Relaxed structures: NpOSe

In NpOSe, one Se atom in 8 was replaced by P, Cl or As. All runs used one cell of 24 atoms, in which the atoms and the lattice relaxed.

P substituting for Se in NpOSe (P4/nmm), 1 in 8, spin-polarized, relaxed in PBEsol:
{"group": "I4mm", "cell": {"a": 7.596, "c": 13.74}, "sites": [["Np", "2a", 0, 0, 0.0911], ["Np", "2a", 0, 0, 0.591], ["Np", "4b", 0, 0.5, 0.0902], ["Np", "8c", 0.2473, 0.2473, 0.4071], ["O", "8d", 0, 0.25, 0.9991], ["O", "8d", 0, 0.2506, 0.5013], ["P", "2a", 0, 0, 0.3201], ["Se", "2a", 0, 0, 0.8134], ["Se", "4b", 0, 0.5, 0.3131], ["Se", "8c", 0.2471, 0.2471, 0.1869]]}

Cl substituting for Se in NpOSe (P4/nmm), 1 in 8, spin-polarized, relaxed in PBEsol:
{"group": "I4mm", "cell": {"a": 7.665, "c": 13.697}, "sites": [["Cl", "2a", 0, 0, 0.3211], ["Np", "2a", 0, 0, 0.0914], ["Np", "2a", 0, 0, 0.5916], ["Np", "4b", 0, 0.5, 0.0908], ["Np", "8c", 0.2479, 0.2479, 0.9097], ["O", "8d", 0, 0.2484, 0.4982], ["O", "8d", 0, 0.2494, 0.9996], ["Se", "2a", 0, 0, 0.8139], ["Se", "4b", 0, 0.5, 0.3139], ["Se", "8c", 0.2491, 0.2491, 0.1855]]}

Cl substituting for Se in NpOSe (P4/nmm), 1 in 8, spin-polarized, relaxed in r2SCAN:
{"group": "I4mm", "cell": {"a": 7.784, "c": 14.051}, "sites": [["Cl", "2a", 0, 0, 0.325], ["Np", "2a", 0, 0, 0.0923], ["Np", "2a", 0, 0, 0.593], ["Np", "4b", 0, 0.5, 0.0918], ["Np", "8c", 0.2477, 0.2477, 0.9091], ["O", "8d", 0, 0.2504, 0.4978], ["O", "8d", 0, 0.2511, 0.9995], ["Se", "2a", 0, 0, 0.8183], ["Se", "4b", 0, 0.5, 0.3157], ["Se", "8c", 0.2481, 0.2481, 0.1828]]}

As substituting for Se in NpOSe (P4/nmm), 1 in 8, spin-polarized, relaxed in PBEsol:
{"group": "I4mm", "cell": {"a": 7.615, "c": 13.768}, "sites": [["As", "2a", 0, 0, 0.3126], ["Np", "2a", 0, 0, 0.0905], ["Np", "2a", 0, 0, 0.5906], ["Np", "4b", 0, 0.5, 0.0909], ["Np", "8c", 0.2491, 0.2491, 0.4086], ["O", "8d", 0, 0.25, 0.9996], ["O", "8d", 0, 0.2503, 0.5006], ["Se", "2a", 0, 0, 0.8136], ["Se", "4b", 0, 0.5, 0.3137], ["Se", "8c", 0.2477, 0.2477, 0.187]]}
